Relaxed structures: Nb2W3C2N3

In Nb2W3C2N3, one C atom in 8 was replaced by B, O or P. All runs used one cell of 40 atoms, in which the atoms and the lattice relaxed.

Nb2W3C2N3 (P-6m2), relaxed in PBE (VASP):
{"group": "P-6m2", "cell": {"a": 2.94, "c": 14.343}, "sites": [["C", "2h", "1/3", "2/3", 0.292], ["N", "1d", "1/3", "2/3", 0.5], ["N", "2h", "1/3", "2/3", 0.0964], ["Nb", "2i", "2/3", "1/3", 0.3987], ["W", "1e", "2/3", "1/3", 0], ["W", "2i", "2/3", "1/3", 0.1988]]}

Nb2W3C2N3 (P-6m2), relaxed in r2SCAN+rVV10 (VASP):
{"group": "P-6m2", "cell": {"a": 2.928, "c": 14.325}, "sites": [["C", "2h", "1/3", "2/3", 0.2894], ["N", "1d", "1/3", "2/3", 0.5], ["N", "2h", "1/3", "2/3", 0.0955], ["Nb", "2i", "2/3", "1/3", 0.3978], ["W", "1e", "2/3", "1/3", 0], ["W", "2i", "2/3", "1/3", 0.1973]]}

B substituting for C in Nb2W3C2N3 (P-6m2), 1 in 8, relaxed in PBE (VASP):
{"group": "P3m1", "cell": {"a": 5.887, "c": 14.364}, "sites": [["B", "1a", 0, 0, 0.7069], ["C", "1a", 0, 0, 0.2919], ["C", "3d", 0.0005, 0.5003, 0.7082], ["C", "3d", 0.5, 0, 0.2918], ["N", "1a", 0, 0, 0.0964], ["N", "1a", 0, 0, 0.4989], ["N", "1a", 0, 0, 0.9041], ["N", "3d", 0, 0.5, 0.0968], ["N", "3d", 0.5009, 0.0017, 0.9051], ["N", "3d", 0.5009, 0.0018, 0.4988], ["Nb", "1c", "2/3", "1/3", 0.3985], ["Nb", "1c", "2/3", "1/3", 0.601], ["Nb", "3d", 0.1665, 0.3331, 0.3984], ["Nb", "3d", 0.1676, 0.3352, 0.6003], ["W", "1c", "2/3", "1/3", 0.0006], ["W", "1c", "2/3", "1/3", 0.1988], ["W", "1c", "2/3", "1/3", 0.8011], ["W", "3d", 0.1667, 0.3333, 0.1989], ["W", "3d", 0.1668, 0.3336, 0.0004], ["W", "3d", 0.1676, 0.3352, 0.8018]]}

B substituting for C in Nb2W3C2N3 (P-6m2), 1 in 8, relaxed in r2SCAN+rVV10 (VASP):
{"group": "P3m1", "cell": {"a": 5.862, "c": 14.354}, "sites": [["B", "1a", 0, 0, 0.7093], ["C", "1a", 0, 0, 0.2892], ["C", "3d", 0.0007, 0.5003, 0.711], ["C", "3d", 0.5, 0, 0.2892], ["N", "1a", 0, 0, 0.0957], ["N", "1a", 0, 0, 0.4989], ["N", "1a", 0, 0, 0.905], ["N", "3d", 0.5, 0, 0.096], ["N", "3d", 0.5009, 0.0017, 0.906], ["N", "3d", 0.5009, 0.0017, 0.4987], ["Nb", "1c", "2/3", "1/3", 0.3976], ["Nb", "1c", "2/3", "1/3", 0.6019], ["Nb", "3d", 0.1666, 0.3331, 0.3975], ["Nb", "3d", 0.1674, 0.3349, 0.6012], ["W", "1c", "2/3", "1/3", 0.0006], ["W", "1c", "2/3", "1/3", 0.1973], ["W", "1c", "2/3", "1/3", 0.8026], ["W", "3d", 0.1667, 0.3334, 0.1973], ["W", "3d", 0.1668, 0.3336, 0.0004], ["W", "3d", 0.1676, 0.3351, 0.8033]]}

O substituting for C in Nb2W3C2N3 (P-6m2), 1 in 8, relaxed in PBE (VASP):
{"group": "P3m1", "cell": {"a": 5.874, "c": 14.381}, "sites": [["C", "1a", 0, 0, 0.2924], ["C", "3d", 0.0001, 0.5001, 0.2923], ["C", "3d", 0.5001, 0.0001, 0.7075], ["N", "1a", 0, 0, 0.0973], ["N", "1a", 0, 0, 0.5005], ["N", "1a", 0, 0, 0.8987], ["N", "3d", 0.0003, 0.5001, 0.0977], ["N", "3d", 0.0003, 0.5001, 0.9047], ["N", "3d", 0.0016, 0.5008, 0.5008], ["Nb", "1c", "2/3", "1/3", 0.3988], ["Nb", "1c", "2/3", "1/3", 0.6016], ["Nb", "3d", 0.1666, 0.3332, 0.3984], ["Nb", "3d", 0.1676, 0.3351, 0.6004], ["O", "1a", 0, 0, 0.6992], ["W", "1c", "2/3", "1/3", 0.0015], ["W", "1c", "2/3", "1/3", 0.1996], ["W", "1c", "2/3", "1/3", 0.801], ["W", "3d", 0.1667, 0.3334, 0.1989], ["W", "3d", 0.1672, 0.3345, 0.9998], ["W", "3d", 0.1727, 0.3453, 0.8027]]}

O substituting for C in Nb2W3C2N3 (P-6m2), 1 in 8, relaxed in r2SCAN+rVV10 (VASP):
{"group": "P3m1", "cell": {"a": 5.854, "c": 14.336}, "sites": [["C", "1a", 0, 0, 0.2896], ["C", "3d", 0.0003, 0.5001, 0.2897], ["C", "3d", 0.5002, 0.0005, 0.7099], ["N", "1a", 0, 0, 0.0957], ["N", "1a", 0, 0, 0.5009], ["N", "1a", 0, 0, 0.9006], ["N", "3d", 0.0018, 0.5009, 0.5009], ["N", "3d", 0.5002, 0.0004, 0.0966], ["N", "3d", 0.5002, 0.0004, 0.905], ["Nb", "1c", "2/3", "1/3", 0.3978], ["Nb", "1c", "2/3", "1/3", 0.6026], ["Nb", "3d", 0.1666, 0.3332, 0.3974], ["Nb", "3d", 0.1676, 0.3352, 0.6014], ["O", "1a", 0, 0, 0.7064], ["W", "1c", "2/3", "1/3", 0.0011], ["W", "1c", "2/3", "1/3", 0.198], ["W", "1c", "2/3", "1/3", 0.8026], ["W", "3d", 0.1669, 0.3338, 0.1971], ["W", "3d", 0.168, 0.336, 0.9994], ["W", "3d", 0.1726, 0.3452, 0.8041]]}

P substituting for C in Nb2W3C2N3 (P-6m2), 1 in 8, relaxed in PBE (VASP):
{"group": "P3m1", "cell": {"a": 5.918, "c": 14.456}, "sites": [["C", "1a", 0, 0, 0.2908], ["C", "3d", 0.0026, 0.5013, 0.709], ["C", "3d", 0.5001, 0.0002, 0.2909], ["N", "1a", 0, 0, 0.0987], ["N", "1a", 0, 0, 0.4968], ["N", "1a", 0, 0, 0.9092], ["N", "3d", 0.0007, 0.5004, 0.0975], ["N", "3d", 0.5014, 0.0028, 0.4972], ["N", "3d", 0.5024, 0.0048, 0.9068], ["Nb", "1c", "2/3", "1/3", 0.3965], ["Nb", "1c", "2/3", "1/3", 0.6009], ["Nb", "3d", 0.1662, 0.3323, 0.3963], ["Nb", "3d", 0.1726, 0.3452, 0.596], ["P", "1a", 0, 0, 0.7042], ["W", "1c", "2/3", "1/3", 0.0022], ["W", "1c", "2/3", "1/3", 0.1986], ["W", "1c", "2/3", "1/3", 0.8014], ["W", "3d", 0.1666, 0.3333, 0.1986], ["W", "3d", 0.1667, 0.3335, 0.0016], ["W", "3d", 0.1758, 0.3516, 0.8062]]}

P substituting for C in Nb2W3C2N3 (P-6m2), 1 in 8, relaxed in r2SCAN+rVV10 (VASP):
{"group": "P3m1", "cell": {"a": 5.896, "c": 14.425}, "sites": [["C", "1a", 0, 0, 0.2883], ["C", "3d", 0.0025, 0.5013, 0.7117], ["C", "3d", 0.5, 0, 0.2884], ["N", "1a", 0, 0, 0.0977], ["N", "1a", 0, 0, 0.4971], ["N", "1a", 0, 0, 0.9097], ["N", "3d", 0.0007, 0.5003, 0.0966], ["N", "3d", 0.5014, 0.0028, 0.4973], ["N", "3d", 0.5025, 0.0051, 0.9077], ["Nb", "1c", "2/3", "1/3", 0.3956], ["Nb", "1c", "2/3", "1/3", 0.6016], ["Nb", "3d", 0.1662, 0.3325, 0.3954], ["Nb", "3d", 0.1721, 0.3441, 0.5969], ["P", "1a", 0, 0, 0.7067], ["W", "1c", "2/3", "1/3", 0.0023], ["W", "1c", "2/3", "1/3", 0.1971], ["W", "1c", "2/3", "1/3", 0.8032], ["W", "3d", 0.1666, 0.3333, 0.197], ["W", "3d", 0.1668, 0.3337, 0.0015], ["W", "3d", 0.1759, 0.3518, 0.8077]]}
